Orthorhombic MnCr2O5 from first principles

The starting structure is that of Al2TiO5 (Cmcm), with Ti replaced by Mn, and Al replaced by Cr.

VASP relaxed the atoms and the lattice in PBE+U, with PBE PAW potentials (O, Cr_pv, Mn_pv), a 520 eV cutoff, Gaussian smearing of 0.05 eV, U = 3.7 eV on Cr d, U = 3.9 eV on Mn d and 6×6×3 k-points along the computed cell's own vectors. r2SCAN was run once at that geometry, with no U, from the same starting spins. Its potential for Cr has the 3p shell in the core. The spins are collinear and spin–orbit coupling is left out, so no moment has an orbital part. An atom's moment is the part within a sphere round it, so the atoms' moments needn't add up to the cell's. In a test, such moments on V to Ni lay typically 0.2 to 0.4 μB from measured ordered moments. In a test, a search of spin orders like the one below ended with antiparallel spins for three in four known antiferromagnets, and with parallel ones for seven in eight ferromagnets.

Computing times, on virtual CPUs of a shared server
Method | k-points | Work | Runs | Total CPU time
PBE+U (VASP) | 6×6×3 | 1 cell of 16 atoms, relaxed | 5 | 2.3 h
r2SCAN (VASP) | 6×6×3 | 1 cell of 16 atoms, fixed geometry | 1 | 48 min
A total includes any relaxation, mostly from another method's geometry, and further runs for band edges, spin states, other properties or references, whose cells and meshes can differ.

In a metal, r2SCAN tends to overstate moments. The PBE+U formation energy is against the pure elements, each relaxed by the same method but with no U on Cr or Mn. It includes the fitted corrections of Wang et al. (2021) that the Materials Project uses: −0.687 eV for each O, −1.999 eV for each Cr and −1.668 eV for each Mn. In a test on known compounds, such values lay typically 0.05 eV per atom from measured enthalpies, and over 0.18 in one case of ten. It doesn't show whether the crystal is stable against other compounds.

Net spin moment of the 16-atom cell: PBE+U gives 18.00 μB, r2SCAN gives 18.00 μB
Formation energy: PBE+U gives −2.105 eV/atom
Volume: PBE+U gives 11.35 Å³ per atom

In PBE+U the state given has parallel spins, and no gap or one of under 0.1 eV. Its spins started with sizes of 4 μB on Cr and 5 μB on Mn. The crystal was first relaxed from a start with parallel spins, and two other patterns of signs were then tried at that geometry. The first state is the one given. The nearest other had antiparallel spins that don't cancel, with a net moment of 5.33 μB for this cell, and lay 57 meV per atom of Cr or Mn above it. An order that wasn't tried may lie lower. The relaxation kept the symmetry of the atoms and their starting spins. Any distortions of under 0.02 Å were then averaged out.

The crystal is orthorhombic, Cmcm (No. 63), with a = 3.912 Å, b = 9.667 Å, c = 9.607 Å. These and the sites are of the conventional cell, and the computed one has 16 atoms.

Element | Site | Position | Spin moment in PBE+U (μB) | Spin moment in r2SCAN (μB)
O | 8f | 0, 0.1886, 0.5752 | −0.11 | −0.05
O | 8f | 0, 0.5508, 0.1158 | −0.10 | −0.02
O | 4c | 0, 0.2483, 1/4 | −0.13 | −0.05
Cr | 8f | 0, 0.3559, 0.0629 | 2.90 | 2.81
Mn | 4c | 0, 0.6892, 1/4 | 3.54 | 3.34